Relaxed structures: LaY3Hf4O14

In LaY3Hf4O14, a fraction x of the Hf atoms was replaced by Zr. Every composition used one cell of 22 atoms with 4 of these sites, and the atoms and the lattice relaxed.

LaY3Hf4O14 (R-3m), relaxed in r2SCAN (VASP):
{"group": "R-3m", "cell": {"a": 7.439, "c": 18.2}, "sites": [["Hf", "3b", 0, 0, 0.5], ["Hf", "9e", 0, 0.5, 0], ["La", "3a", 0, 0, 0], ["O", "6c", 0, 0, 0.1309], ["O", "18h", 0.0532, 0.5266, 0.1118], ["O", "18h", 0.0558, 0.5279, 0.3632], ["Y", "9d", 0, 0.5, 0.5]]}

LaY3Hf3ZrO14 (R-3m), relaxed in PBEsol (VASP):
{"group": "R-3m", "cell": {"a": 7.414, "c": 18.121}, "sites": [["Hf", "9e", 0, 0.5, 0], ["La", "3a", 0, 0, 0], ["O", "6c", 0, 0, 0.1304], ["O", "18h", 0.0479, 0.5239, 0.1125], ["O", "18h", 0.0542, 0.5271, 0.3629], ["Y", "9d", 0, 0.5, 0.5], ["Zr", "3b", 0, 0, 0.5]]}

LaY3Hf2Zr2O14 (C2/m), relaxed in PBEsol (VASP):
{"group": "C2/m", "cell": {"a": 12.841, "b": 7.414, "c": 7.423, "beta": 125.24}, "sites": [["Hf", "2b", 0, 0.5, 0], ["Hf", "2d", 0, 0.5, 0.5], ["La", "2a", 0, 0, 0], ["O", "4i", 0.0847, 0.5, 0.8346], ["O", "4i", 0.1312, 0, 0.8697], ["O", "4i", 0.1595, 0, 0.4144], ["O", "8j", 0.1251, 0.2887, 0.5892], ["O", "8j", 0.127, 0.2903, 0.161], ["Y", "2c", 0, 0, 0.5], ["Y", "4e", 0.25, 0.25, 0], ["Zr", "4f", 0.25, 0.25, 0.5]]}

LaY3HfZr3O14 (R-3m), relaxed in PBEsol (VASP):
{"group": "R-3m", "cell": {"a": 7.426, "c": 18.19}, "sites": [["Hf", "3b", 0, 0, 0.5], ["La", "3a", 0, 0, 0], ["O", "6c", 0, 0, 0.131], ["O", "18h", 0.0506, 0.5253, 0.3651], ["O", "18h", 0.0518, 0.5259, 0.1127], ["Y", "9d", 0, 0.5, 0.5], ["Zr", "9e", 0, 0.5, 0]]}

LaY3Zr4O14 (R-3m), relaxed in PBEsol (VASP):
{"group": "R-3m", "cell": {"a": 7.438, "c": 18.196}, "sites": [["La", "3a", 0, 0, 0], ["O", "6c", 0, 0, 0.1307], ["O", "18h", 0.0483, 0.5242, 0.113], ["O", "18h", 0.0509, 0.5254, 0.3645], ["Y", "9d", 0, 0.5, 0.5], ["Zr", "3b", 0, 0, 0.5], ["Zr", "9e", 0, 0.5, 0]]}
